Crystal record: Ca4MgZnP2As2 (Cm)

This crystal was modelled from Ca2MgPAs (Cmc21) by replacing 50% of the Mg by Zn in an ordered pattern.

How was it computed?
r2SCAN: meta-GGA DFT (our DFT code), gave the structure
HSE06: hybrid DFT (our DFT code), at the r2SCAN geometry
PBEsol: plane-wave DFT (our DFT code), relaxed for itself

Computing times, on virtual CPUs of a shared AMD EPYC server
Method | k-points | One run
r2SCAN (our DFT code) | 6×4×6 | 2.1 min on 1 CPU
PBEsol (our DFT code) | 6×4×6 | 2.3 min on 1 CPU
TASK (VASP) | 6×4×6 | not given
r2SCAN+D3(BJ) (our DFT code) | 6×4×6 | 2.4 min on 1 CPU
HSE06 (our DFT code) | 4×2×4 | 2.2 min on 1 CPU
M11 (VASP) | 4×2×4 | not given
One run is the wall time to compute the 10-atom cell from scratch, at fixed geometry with those k-points, plus any analysis of its bands, orbitals and charges, which differs between methods.

The formation energy's elemental references include orthorhombic P.

Where are the atoms?
data_Ca4MgZnP2As2
_symmetry_space_group_name_H-M 'Cm'
_symmetry_Int_Tables_number 8
_cell_length_a 15.773
_cell_length_b 4.163
_cell_length_c 7.219
_cell_angle_alpha 90
_cell_angle_beta 90.98
_cell_angle_gamma 90
loop_
_atom_site_label
_atom_site_fract_x
_atom_site_fract_y
_atom_site_fract_z
Zn1 0.5971 0 0.6568
Mg1 0.4022 0 0.1618
P1 0.8246 0 0.2487
P2 0.1697 0 0.743
Ca1 0.9669 0 0.5064
Ca2 0.039 0 0.0001
Ca3 0.7929 0 0.8466
Ca4 0.2056 0 0.3541
As1 0.5647 0 0.3
As2 0.4373 0 0.7955

What does the calculation predict?
Property | Method and value
Band gap (eV) | r2SCAN gives 1.44, HSE06 gives 1.81, PBEsol gives 1.00
Formation energy (eV/atom) | r2SCAN gives −1.210, PBEsol gives −1.040
Volume per atom (Å³) | r2SCAN gives 23.70, PBEsol gives 23.03
Mean static permittivity | r2SCAN gives 15.5

In r2SCAN the gap is indirect; the valence edge is mainly As p and P p. M11 typically makes a semiconductor's gap 4.2 eV too wide. The hybrid M11 in the program VASP disagrees on the band gap, giving 6.21 eV.

What is known of its stability?
At 0 K, r2SCAN finds no imaginary vibration at the zone centre. Its r2SCAN energy of mixing from Ca2MgPAs and Ca2ZnPAs in the Cmc21 structure is +4 meV/atom.